Relaxed structures: Ni3Ga

Films of Ni3Ga with (111) faces were cut to different thicknesses. Each has the bulk's composition, and bare surfaces. The in-plane lattice was held at the bulk's, and all atoms relaxed.

The (111) surface of Ni3Ga (Pm-3m), 4.1 Å film, spin-polarized, relaxed in PBEsol (VASP):
8
Lattice="4.9908 0 0 -2.4954 4.3221 0 0 0 15.0375" pbc="T T F"
Ga 2.495 1.441 6.354
Ni 0 1.458 6.571
Ni -1.233 3.593 6.571
Ni 1.233 3.593 6.571
Ni 1.262 0.729 8.467
Ni 3.728 0.729 8.467
Ni 2.495 2.864 8.467
Ga 0 2.881 8.683

The (111) surface of Ni3Ga (Pm-3m), 6.1 Å film, spin-polarized, relaxed in PBEsol (VASP):
12
Lattice="4.9908 0 0 -2.4954 4.3221 0 0 0 17.075" pbc="T T F"
Ga 2.495 1.441 6.422
Ni 0 1.432 6.561
Ni -1.255 3.606 6.561
Ni 1.255 3.606 6.561
Ni 1.248 0.72 8.537
Ni 3.743 0.72 8.537
Ga 0 2.881 8.537
Ni 2.495 2.881 8.537
Ni 2.495 0.008 10.514
Ni 1.255 2.157 10.514
Ni 3.736 2.157 10.514
Ga 0 0 10.653

The (111) surface of Ni3Ga (Pm-3m), 8.1 Å film, spin-polarized, relaxed in PBEsol (VASP):
16
Lattice="4.9908 0 0 -2.4954 4.3221 0 0 0 19.1124" pbc="T T F"
Ga 2.495 1.441 6.41
Ni 0 1.435 6.57
Ni -1.253 3.605 6.57
Ni 1.253 3.605 6.57
Ni 1.26 0.727 8.539
Ni 3.731 0.727 8.539
Ni 2.495 2.867 8.539
Ga 0 2.881 8.569
Ga 0 0 10.543
Ni 2.495 0.014 10.573
Ni 1.26 2.154 10.573
Ni 3.731 2.154 10.573
Ni 0 1.447 12.543
Ni -1.242 3.599 12.543
Ni 1.242 3.599 12.543
Ga 2.495 1.441 12.703
